Relaxed structures: Ga8P5As2Sb

In Ga8P5As2Sb, every As atom was replaced by N or Bi. Each began in the structure of Ga8P5As2Sb, and the atoms and the lattice relaxed within its symmetry.

Ga8P5As2Sb (R3m), relaxed in PW91 (SIESTA):
{"group": "R3m", "cell": {"a": 4.021, "c": 78.996}, "sites": [["As", "3a", 0, 0, 0.5945], ["As", "3a", 0, 0, 0.7171], ["Ga", "3a", 0, 0, 0.1219], ["Ga", "3a", 0, 0, 0.2502], ["Ga", "3a", 0, 0, 0.3729], ["Ga", "3a", 0, 0, 0.5034], ["Ga", "3a", 0, 0, 0.6261], ["Ga", "3a", 0, 0, 0.7488], ["Ga", "3a", 0, 0, 0.8769], ["Ga", "3a", 0, 0, 0.9995], ["P", "3a", 0, 0, 0.0917], ["P", "3a", 0, 0, 0.2198], ["P", "3a", 0, 0, 0.3425], ["P", "3a", 0, 0, 0.8463], ["P", "3a", 0, 0, 0.969], ["Sb", "3a", 0, 0, 0.4694]]}

Ga8P5N2Sb (R3m), relaxed in PW91 (SIESTA):
{"group": "R3m", "cell": {"a": 3.821, "c": 75.632}, "sites": [["Ga", "3a", 0, 0, 0.1175], ["Ga", "3a", 0, 0, 0.2569], ["Ga", "3a", 0, 0, 0.3752], ["Ga", "3a", 0, 0, 0.5043], ["Ga", "3a", 0, 0, 0.623], ["Ga", "3a", 0, 0, 0.7416], ["Ga", "3a", 0, 0, 0.8806], ["Ga", "3a", 0, 0, 0.9992], ["N", "3a", 0, 0, 0.5966], ["N", "3a", 0, 0, 0.7156], ["P", "3a", 0, 0, 0.0866], ["P", "3a", 0, 0, 0.2247], ["P", "3a", 0, 0, 0.3436], ["P", "3a", 0, 0, 0.8485], ["P", "3a", 0, 0, 0.9676], ["Sb", "3a", 0, 0, 0.4685]]}

Ga8P5Bi2Sb (R3m), relaxed in PW91 (SIESTA):
{"group": "R3m", "cell": {"a": 4.134, "c": 82.192}, "sites": [["Bi", "3a", 0, 0, 0.5939], ["Bi", "3a", 0, 0, 0.7189], ["Ga", "3a", 0, 0, 0.1242], ["Ga", "3a", 0, 0, 0.2456], ["Ga", "3a", 0, 0, 0.3706], ["Ga", "3a", 0, 0, 0.503], ["Ga", "3a", 0, 0, 0.6281], ["Ga", "3a", 0, 0, 0.7531], ["Ga", "3a", 0, 0, 0.8745], ["Ga", "3a", 0, 0, 0.9994], ["P", "3a", 0, 0, 0.095], ["P", "3a", 0, 0, 0.2167], ["P", "3a", 0, 0, 0.3416], ["P", "3a", 0, 0, 0.8451], ["P", "3a", 0, 0, 0.97], ["Sb", "3a", 0, 0, 0.4702]]}
